Relaxed structures: PdCo2PtGe2

In PdCo2PtGe2, every Ge atom was replaced by In or Sn. Each began in the structure of PdCo2PtGe2, and the atoms and the lattice relaxed within its symmetry.

PdCo2PtGe2 (P3m1), relaxed in r2SCAN (our DFT code):
{"group": "P3m1", "cell": {"a": 4.026, "c": 5.827}, "sites": [["Co", "1a", 0, 0, 0.5042], ["Co", "1c", "2/3", "1/3", 0.2718], ["Ge", "1b", "1/3", "2/3", 0.2449], ["Ge", "1c", "2/3", "1/3", 0.6605], ["Pd", "1a", 0, 0, 0.0394], ["Pt", "1b", "1/3", "2/3", 0.7791]]}

PdCo2PtGe2 (P3m1), relaxed in PBEsol (our DFT code):
{"group": "P3m1", "cell": {"a": 4.048, "c": 5.621}, "sites": [["Co", "1a", 0, 0, 0.5039], ["Co", "1c", "2/3", "1/3", 0.2627], ["Ge", "1b", "1/3", "2/3", 0.2578], ["Ge", "1c", "2/3", "1/3", 0.6683], ["Pd", "1a", 0, 0, 0.0327], ["Pt", "1b", "1/3", "2/3", 0.7745]]}

PdCo2PtGe2 (P3m1), relaxed in LDA (VASP):
{"group": "P3m1", "cell": {"a": 4.021, "c": 5.61}, "sites": [["Co", "1a", 0, 0, 0.5038], ["Co", "1c", "2/3", "1/3", 0.2626], ["Ge", "1b", "1/3", "2/3", 0.2569], ["Ge", "1c", "2/3", "1/3", 0.6657], ["Pd", "1a", 0, 0, 0.0344], ["Pt", "1b", "1/3", "2/3", 0.7765]]}

PdCo2PtGe2 (P3m1), relaxed in r2SCAN+rVV10 (our DFT code):
{"group": "P3m1", "cell": {"a": 4.03, "c": 5.724}, "sites": [["Co", "1a", 0, 0, 0.5041], ["Co", "1c", "2/3", "1/3", 0.2683], ["Ge", "1b", "1/3", "2/3", 0.251], ["Ge", "1c", "2/3", "1/3", 0.6639], ["Pd", "1a", 0, 0, 0.0363], ["Pt", "1b", "1/3", "2/3", 0.7765]]}

PdCo2PtGe2 (P3m1), relaxed in HSE12s (our DFT code):
{"group": "P3m1", "cell": {"a": 4.018, "c": 5.768}, "sites": [["Co", "1a", 0, 0, 0.5069], ["Co", "1c", "2/3", "1/3", 0.2762], ["Ge", "1b", "1/3", "2/3", 0.2472], ["Ge", "1c", "2/3", "1/3", 0.6672], ["Pd", "1a", 0, 0, 0.0312], ["Pt", "1b", "1/3", "2/3", 0.7713]]}

PdCo2PtGe2 (P3m1), relaxed in HSE06 (our DFT code):
{"group": "P3m1", "cell": {"a": 4.018, "c": 5.782}, "sites": [["Co", "1a", 0, 0, 0.5072], ["Co", "1c", "2/3", "1/3", 0.2712], ["Ge", "1b", "1/3", "2/3", 0.2517], ["Ge", "1c", "2/3", "1/3", 0.6635], ["Pd", "1a", 0, 0, 0.0325], ["Pt", "1b", "1/3", "2/3", 0.7738]]}

PdCo2PtIn2 (P3m1), spin-polarized, unstable to distortion according to a learned potential, relaxed in PBEsol (our DFT code):
{"group": "P3m1", "cell": {"a": 4.377, "c": 5.413}, "sites": [["Co", "1a", 0, 0, 0.5114], ["Co", "1c", "2/3", "1/3", 0.1693], ["In", "1b", "1/3", "2/3", 0.31], ["In", "1c", "2/3", "1/3", 0.6714], ["Pd", "1a", 0, 0, 0.0234], ["Pt", "1b", "1/3", "2/3", 0.8145]]}

PdCo2PtIn2 (P3m1), spin-polarized, unstable to distortion according to a learned potential, relaxed in LDA (VASP):
{"group": "P3m1", "cell": {"a": 4.333, "c": 5.364}, "sites": [["Co", "1a", 0, 0, 0.5103], ["Co", "1c", "2/3", "1/3", 0.1727], ["In", "1b", "1/3", "2/3", 0.3089], ["In", "1c", "2/3", "1/3", 0.6713], ["Pd", "1a", 0, 0, 0.0232], ["Pt", "1b", "1/3", "2/3", 0.8136]]}

PdCo2PtIn2 (P3m1), spin-polarized, unstable to distortion according to a learned potential, relaxed in r2SCAN+rVV10 (our DFT code):
{"group": "P3m1", "cell": {"a": 4.447, "c": 5.455}, "sites": [["Co", "1a", 0, 0, 0.5234], ["Co", "1c", "2/3", "1/3", 0.1523], ["In", "1b", "1/3", "2/3", 0.3059], ["In", "1c", "2/3", "1/3", 0.6678], ["Pd", "1a", 0, 0, 0.041], ["Pt", "1b", "1/3", "2/3", 0.8096]]}

PdCo2PtIn2 (P3m1), spin-polarized, unstable to distortion according to a learned potential, relaxed in HSE12s (our DFT code):
{"group": "P3m1", "cell": {"a": 4.514, "c": 5.559}, "sites": [["Co", "1a", 0, 0, 0.5209], ["Co", "1c", "2/3", "1/3", 0.1625], ["In", "1b", "1/3", "2/3", 0.2957], ["In", "1c", "2/3", "1/3", 0.6846], ["Pd", "1a", 0, 0, 0.038], ["Pt", "1b", "1/3", "2/3", 0.7982]]}

PdCo2PtIn2 (P3m1), spin-polarized, unstable to distortion according to a learned potential, relaxed in HSE06 (our DFT code):
{"group": "P3m1", "cell": {"a": 4.507, "c": 5.543}, "sites": [["Co", "1a", 0, 0, 0.5218], ["Co", "1c", "2/3", "1/3", 0.1597], ["In", "1b", "1/3", "2/3", 0.2975], ["In", "1c", "2/3", "1/3", 0.6805], ["Pd", "1a", 0, 0, 0.0403], ["Pt", "1b", "1/3", "2/3", 0.8002]]}

PdCo2PtSn2 (P3m1), spin-polarized, relaxed in PBEsol (our DFT code):
{"group": "P3m1", "cell": {"a": 4.372, "c": 5.496}, "sites": [["Co", "1a", 0, 0, 0.5006], ["Co", "1c", "2/3", "1/3", 0.2258], ["Pd", "1a", 0, 0, 0.0185], ["Pt", "1b", "1/3", "2/3", 0.7792], ["Sn", "1b", "1/3", "2/3", 0.2772], ["Sn", "1c", "2/3", "1/3", 0.6988]]}

PdCo2PtSn2 (P3m1), spin-polarized, relaxed in LDA (VASP) (doubtful):
{"group": "P3m1", "cell": {"a": 4.318, "c": 5.483}, "sites": [["Co", "1a", 0, 0, 0.5003], ["Co", "1c", "2/3", "1/3", 0.2317], ["Pd", "1a", 0, 0, 0.0199], ["Pt", "1b", "1/3", "2/3", 0.7785], ["Sn", "1b", "1/3", "2/3", 0.276], ["Sn", "1c", "2/3", "1/3", 0.6936]]}

PdCo2PtSn2 (P3m1), spin-polarized, relaxed in r2SCAN+rVV10 (our DFT code):
{"group": "P3m1", "cell": {"a": 4.426, "c": 5.501}, "sites": [["Co", "1a", 0, 0, 0.4975], ["Co", "1c", "2/3", "1/3", 0.2293], ["Pd", "1a", 0, 0, 0.0161], ["Pt", "1b", "1/3", "2/3", 0.774], ["Sn", "1b", "1/3", "2/3", 0.2719], ["Sn", "1c", "2/3", "1/3", 0.7111]]}

PdCo2PtSn2 (P3m1), held on the lattice of PdCo2PtGe2, relaxed in r2SCAN (our DFT code):
{"group": "P3m1", "cell": {"a": 4.025, "c": 5.826}, "sites": [["Co", "1a", 0, 0, 0.4897], ["Co", "1c", "2/3", "1/3", 0.2249], ["Pd", "1a", 0, 0, 0.0305], ["Pt", "1b", "1/3", "2/3", 0.8068], ["Sn", "1b", "1/3", "2/3", 0.2904], ["Sn", "1c", "2/3", "1/3", 0.6577]]}

PdCo2PtSn2 (P3m1), held on the lattice of PdCo2PtGe2, relaxed in PBEsol (our DFT code):
{"group": "P3m1", "cell": {"a": 4.048, "c": 5.621}, "sites": [["Co", "1a", 0, 0, 0.4951], ["Co", "1c", "2/3", "1/3", 0.2162], ["Pd", "1a", 0, 0, 0.026], ["Pt", "1b", "1/3", "2/3", 0.8048], ["Sn", "1b", "1/3", "2/3", 0.2936], ["Sn", "1c", "2/3", "1/3", 0.6643]]}

PdCo2PtSn2 (P3m1), held on the lattice of PdCo2PtGe2, relaxed in LDA (VASP):
{"group": "P3m1", "cell": {"a": 4.021, "c": 5.61}, "sites": [["Co", "1a", 0, 0, 0.4943], ["Co", "1c", "2/3", "1/3", 0.2175], ["Pd", "1a", 0, 0, 0.0271], ["Pt", "1b", "1/3", "2/3", 0.8052], ["Sn", "1b", "1/3", "2/3", 0.2925], ["Sn", "1c", "2/3", "1/3", 0.6633]]}

PdCo2PtSn2 (P3m1), held on the lattice of PdCo2PtGe2, relaxed in r2SCAN+rVV10 (our DFT code):
{"group": "P3m1", "cell": {"a": 4.03, "c": 5.725}, "sites": [["Co", "1a", 0, 0, 0.4924], ["Co", "1c", "2/3", "1/3", 0.2209], ["Pd", "1a", 0, 0, 0.0284], ["Pt", "1b", "1/3", "2/3", 0.8056], ["Sn", "1b", "1/3", "2/3", 0.2923], ["Sn", "1c", "2/3", "1/3", 0.6604]]}

PdCo2PtSn2 (P3m1), held on the lattice of PdCo2PtGe2, relaxed in HSE12s (our DFT code):
{"group": "P3m1", "cell": {"a": 4.019, "c": 5.765}, "sites": [["Co", "1a", 0, 0, 0.4985], ["Co", "1c", "2/3", "1/3", 0.2386], ["Pd", "1a", 0, 0, 0.025], ["Pt", "1b", "1/3", "2/3", 0.7953], ["Sn", "1b", "1/3", "2/3", 0.2788], ["Sn", "1c", "2/3", "1/3", 0.6638]]}

PdCo2PtSn2 (P3m1), held on the lattice of PdCo2PtGe2, relaxed in HSE06 (our DFT code):
{"group": "P3m1", "cell": {"a": 4.017, "c": 5.782}, "sites": [["Co", "1a", 0, 0, 0.4954], ["Co", "1c", "2/3", "1/3", 0.2298], ["Pd", "1a", 0, 0, 0.027], ["Pt", "1b", "1/3", "2/3", 0.8013], ["Sn", "1b", "1/3", "2/3", 0.2869], ["Sn", "1c", "2/3", "1/3", 0.6596]]}
